In2ZrCl6 (P-3m1)

This crystal was modelled from In2ZrF6 (P-3m1) by replacing F by Cl.

We optimised the atoms and lattice with plane-wave r2SCAN+rVV10 in our DFT code, keeping the symmetry. We then ran the hybrid HSE06 (VASP) on the result. For comparison we relaxed it with rVV10 (our DFT code) and LDA (GPAW).

Computing times, on virtual CPUs of a shared AMD EPYC server
Method | k-points | One run
r2SCAN+rVV10 (our DFT code) | 4×4×4 | 22 s on 1 CPU
rVV10 (our DFT code) | 4×4×4 | 15 s on 1 CPU
LDA (GPAW) | 4×4×4 | not given
MS2 (GPAW) | 4×4×4 | not given
HSE06 (VASP) | 2×2×3 | not given
HSE06+BSE (VASP) | 4×4×5 | not given
One run is the wall time to compute the 9-atom cell from scratch, at fixed geometry with those k-points, plus any analysis of its bands, orbitals and charges, which differs between methods. The time of a method with +BSE in its name includes its semilocal bands and screening, but not the run whose gap it borrows.

An atom moved by 0.9 Å as the cell relaxed, so its bonds may not be those that it was built with.

Property | Method and value
Band gap (eV) | r2SCAN+rVV10 gives 2.79, HSE06 gives 3.47, rVV10 gives 2.64, LDA gives 2.20
Formation energy (eV/atom) | r2SCAN+rVV10 gives −1.692, rVV10 gives −1.640, LDA gives −1.565
Volume per atom (Å³) | r2SCAN+rVV10 gives 27.08, rVV10 gives 27.33, LDA gives 24.68
Bulk modulus (GPa) | rVV10 gives 22
Harmonic-mean electron mass (m_e) | r2SCAN+rVV10 gives 0.911, rVV10 gives 0.963, LDA gives 0.738
Harmonic-mean hole mass (m_e) | r2SCAN+rVV10 gives 0.89, rVV10 gives 0.82, LDA gives 0.72
Shear modulus (GPa) | rVV10 gives 5
Highest TO phonon at Γ (cm⁻¹) | r2SCAN+rVV10 gives 333, rVV10 gives 321

In r2SCAN+rVV10 the gap is indirect; the valence edge is mainly In s and Cl p; the conduction edge is mainly Zr d and In p. Excitons were added by the Bethe-Salpeter equation (HSE06+BSE, in VASP), on r2SCAN bands moved rigidly to the gap of HSE06. In tests, such excitons' binding energies lay 10 to 90% above those of published calculations. The ions are held still. In a polar crystal their screening weakens the real binding, at times severalfold if it is well under 1 eV. The equation's k-mesh and limited bands can put its refractive index 5% off, or 10% near the absorption edge. HSE06's gap is often 1 to 3 eV too narrow in a wide-gap crystal, and about 1 eV in a thin film, which puts the excitons too low by as much, and an index up to 15% too high. In HSE06+BSE, the lowest direct exciton's binding energy is 0.76 eV and the mean refractive index at 589 nm is 2.35. The binding energy counts from the smallest direct gap, and that exciton is dark or weak.

At 0 K, r2SCAN+rVV10 finds it unstable, with imaginary vibration at the zone centre (down to 33i cm⁻¹).

Trigonal, P-3m1 (No. 164), with a = 7.021 Å, c = 5.708 Å
Cl 6i (0.3364, 0.1682, 0.242)
Zr 1a (0, 0, 0)
In 2d (1/3, 2/3, 0.204)

Zr has 6 Cl at 2.47 Å.